Crystal record: Bi4TeS3Se2 (P2/m)

Bi4TeS3Se2 was derived from Bi2Te2Se (P2/m; itself made from Bi2Te3 by substitution) by replacing 75% of the Te by S in an ordered pattern.

How was it computed?
PBE+D3(BJ): plane-wave DFT (GPAW), gave the structure
MACE-MPA-0+D3(BJ): machine-learned potential, relaxed for itself
r2SCAN+D4: meta-GGA DFT (VASP), at the PBE+D3(BJ) geometry

Computing times, on virtual CPUs of a shared server
Method | k-points | One run
PBE+D3(BJ) (GPAW) | 4×6×3 | 2.7 min on 4 CPUs
r2SCAN+D4 (VASP) | 4×6×3 | not given
MACE-MPA-0+D3(BJ) | n/a | under 1 s on 1 CPU
One run is the wall time to compute the 10-atom cell from scratch, at fixed geometry with those k-points, plus any analysis of its bands, orbitals and charges, which differs between methods.

Spin-orbit coupling is left out of the properties listed below, though the crystal holds Bi and Te. The formation energy's elemental references include the S8 molecule.

Where are the atoms?
The crystal is monoclinic (P2/m). Its primitive cell in extended XYZ format, in Å:
10
Lattice="7.0824 0 0.0775 0 4.1159 0 -2.2539 0 9.4899" pbc="T T T"
Se 1.142 2.058 3.688
Se 3.687 2.058 5.88
S 4.763 0 3.353
S 0 0 0
S 0.066 0 6.215
Te 3.541 2.058 0.039
Bi 2.494 0 7.454
Bi 2.335 0 2.113
Bi -1.151 2.058 7.605
Bi 5.979 2.058 1.963

What does the calculation predict?
Band gap (eV): PBE+D3(BJ) gives 0.42, r2SCAN+D4 gives 0.69
Formation energy (eV/atom): PBE+D3(BJ) gives −0.367, MACE-MPA-0+D3(BJ) gives −0.393
Volume per atom (Å³): PBE+D3(BJ) gives 27.74, MACE-MPA-0+D3(BJ) gives 28.01
Bulk modulus (GPa): MACE-MPA-0+D3(BJ) gives 37

In PBE+D3(BJ) the gap is direct; the valence edge is mainly Se p and S p; the conduction edge is mainly Bi p.

What is known of its stability?
At 0 K, MACE-MPA-0+D3(BJ) finds no imaginary vibration in a supercell of 80 atoms. Its PBE+D3(BJ) energy of mixing from Bi2Te2Se and Bi2S2Se in the P2/m structure is +43 meV/atom.